Relaxed structures: InGa2Sb3

In InGa2Sb3, every Ga atom was replaced by B, Al or Au. Each began in the structure of InGa2Sb3, and the atoms and the lattice relaxed within its symmetry.

InB2Sb3 (Imm2), relaxed in r2SCAN (VASP):
{"group": "Imm2", "cell": {"a": 3.95, "b": 12.018, "c": 5.778}, "sites": [["B", "4d", 0, 0.3269, 0.9981], ["In", "2a", 0, 0, 0.9941], ["Sb", "2b", 0, 0.5, 0.8236], ["Sb", "4d", 0, 0.1904, 0.718]]}

InAu2Sb3 (Imm2), relaxed in r2SCAN (VASP):
{"group": "Imm2", "cell": {"a": 4.306, "b": 9.837, "c": 7.944}, "sites": [["Au", "4d", 0, 0.2701, 0.9959], ["In", "2a", 0, 0, 0.0732], ["Sb", "2b", 0, 0.5, 0.808], ["Sb", "4d", 0, 0.1516, 0.6886]]}

InAu2Sb3 (Imm2), relaxed in PBE (VASP):
{"group": "Imm2", "cell": {"a": 4.377, "b": 9.905, "c": 8.015}, "sites": [["Au", "4d", 0, 0.2708, 0.0028], ["In", "2a", 0, 0, 0.9272], ["Sb", "2b", 0, 0.5, 0.1922], ["Sb", "4d", 0, 0.1526, 0.3125]]}

InAl2Sb3 (Imm2), held on the lattice of InGa2Sb3, relaxed in r2SCAN (VASP):
{"group": "Imm2", "cell": {"a": 4.443, "b": 13.305, "c": 6.271}, "sites": [["Al", "4d", 0, 0.3316, 0.0005], ["In", "2a", 0, 0, 0.999], ["Sb", "2b", 0, 0.5, 0.7714], ["Sb", "4d", 0, 0.1735, 0.7393]]}

InAl2Sb3 (Imm2), held on the lattice of InGa2Sb3, relaxed in PBE (VASP):
{"group": "Imm2", "cell": {"a": 4.503, "b": 13.48, "c": 6.347}, "sites": [["Al", "4d", 0, 0.3315, 0.0003], ["In", "2a", 0, 0, 0.9993], ["Sb", "2b", 0, 0.5, 0.7721], ["Sb", "4d", 0, 0.1737, 0.7389]]}
